Relaxed structures: ScAl3

Films of ScAl3 with (111) faces were cut to different thicknesses. Each has the bulk's composition, and bare surfaces. The in-plane lattice was held at the bulk's, and all atoms relaxed.

The (111) surface of ScAl3 (Pm-3m), 7.1 Å film, relaxed in PBEsol:
12
Lattice="5.7584 0 0 -2.8792 4.987 0 0 0 17.7017" pbc="T T F"
Al 0 1.628 6.394
Al -1.47 4.173 6.394
Al 1.47 4.173 6.394
Sc 2.879 1.662 6.552
Al 1.44 0.831 8.851
Al 4.319 0.831 8.851
Sc 0 3.325 8.851
Al 2.879 3.325 8.851
Sc 0 0 11.15
Al 2.879 0.035 11.308
Al 1.47 2.476 11.308
Al 4.289 2.476 11.308

The (111) surface of ScAl3 (Pm-3m), 9.4 Å film, relaxed in PBEsol:
16
Lattice="5.7584 0 0 -2.8792 4.987 0 0 0 20.0526" pbc="T T F"
Al 0 1.649 6.362
Al -1.451 4.162 6.362
Al 1.451 4.162 6.362
Sc 2.879 1.662 6.515
Al 1.418 0.818 8.801
Al 4.341 0.818 8.801
Al 2.879 3.35 8.801
Sc 0 3.325 8.896
Sc 0 0 11.157
Al -1.418 2.506 11.251
Al 1.418 2.506 11.251
Al 0 4.961 11.251
Sc 2.879 1.662 13.538
Al 0 1.675 13.691
Al -1.428 4.149 13.691
Al 1.428 4.149 13.691

The (111) surface of ScAl3 (Pm-3m), 11.8 Å film, relaxed in PBEsol:
20
Lattice="5.7584 0 0 -2.8792 4.987 0 0 0 22.4035" pbc="T T F"
Al 0 1.635 6.369
Al -1.464 4.17 6.369
Al 1.464 4.17 6.369
Sc 2.879 1.662 6.537
Al 1.415 0.817 8.806
Al 4.344 0.817 8.806
Al 2.879 3.353 8.806
Sc 0 3.325 8.863
Sc 0 0 11.202
Al 2.879 0 11.202
Al -1.44 2.493 11.202
Al 1.44 2.493 11.202
Sc 2.879 1.662 13.54
Al 0 1.634 13.597
Al -1.464 4.17 13.597
Al 1.464 4.17 13.597
Sc 0 3.325 15.866
Al 1.416 0.817 16.035
Al 4.343 0.817 16.035
Al 2.879 3.352 16.035

The (111) surface of ScAl3 (Pm-3m), 14.1 Å film, relaxed in PBEsol:
24
Lattice="5.7584 0 0 -2.8792 4.987 0 0 0 24.7544" pbc="T T F"
Al 0 1.639 6.345
Al -1.46 4.168 6.345
Al 1.46 4.168 6.345
Sc 2.879 1.662 6.53
Al 1.416 0.817 8.797
Al 4.343 0.817 8.797
Al 2.879 3.352 8.797
Sc 0 3.325 8.864
Sc 0 0 11.186
Al -1.438 2.494 11.199
Al 1.438 2.494 11.199
Al 0 4.985 11.199
Al 0 1.664 13.555
Sc 2.879 1.662 13.569
Al -1.438 4.155 13.555
Al 1.438 4.155 13.555
Sc 0 3.325 15.89
Al 1.464 0.845 15.957
Al 4.295 0.845 15.957
Al 2.879 3.297 15.957
Sc 0 0 18.224
Al 2.879 0.024 18.41
Al 1.46 2.482 18.41
Al 4.298 2.482 18.41
